Relaxed structures: MnSi

A uniaxial stress strained MnSi along [111]. Positive strain is tensile. The atoms and the rest of the lattice relaxed, so that the only stress is the imposed one.

MnSi (P213), -1.6% uniaxial strain along [111], spin-polarized, relaxed in LDA (VASP):
{"group": "R3", "cell": {"a": 6.293, "c": 7.558}, "sites": [["Mn", "3a", 0, 0, 0.6384], ["Mn", "9b", 0.017, 0.7578, 0.121], ["Si", "3a", 0, 0, 0.345], ["Si", "9b", 0.102, 0.3962, 0.5512]]}

MnSi (P213), -0.8% uniaxial strain along [111], spin-polarized, relaxed in LDA (VASP):
{"group": "R3", "cell": {"a": 6.282, "c": 7.62}, "sites": [["Mn", "3a", 0, 0, 0.638], ["Mn", "9b", 0.0169, 0.7581, 0.1209], ["Si", "3a", 0, 0, 0.3452], ["Si", "9b", 0.1026, 0.3966, 0.5514]]}

MnSi (P213), +0.8% uniaxial strain along [111], spin-polarized, relaxed in LDA (VASP):
{"group": "R3", "cell": {"a": 6.261, "c": 7.742}, "sites": [["Mn", "3a", 0, 0, 0.3629], ["Mn", "9b", 0.092, 0.6833, 0.5459], ["Si", "3a", 0, 0, 0.6544], ["Si", "9b", 0.0396, 0.2694, 0.115]]}

MnSi (P213), +1.6% uniaxial strain along [111], spin-polarized, relaxed in LDA (VASP):
{"group": "R3", "cell": {"a": 6.251, "c": 7.804}, "sites": [["Mn", "3a", 0, 0, 0.3632], ["Mn", "9b", 0.0923, 0.6831, 0.546], ["Si", "3a", 0, 0, 0.6542], ["Si", "9b", 0.0398, 0.2691, 0.1148]]}

MnSi (P213), +1.6% uniaxial strain along [111], other dimensions held, spin-polarized, relaxed in LDA (VASP):
{"group": "R3", "cell": {"a": 6.271, "c": 7.804}, "sites": [["Mn", "3a", 0, 0, 0.3634], ["Mn", "9b", 0.092, 0.6828, 0.5459], ["Si", "3a", 0, 0, 0.6544], ["Si", "9b", 0.0399, 0.2693, 0.1149]]}
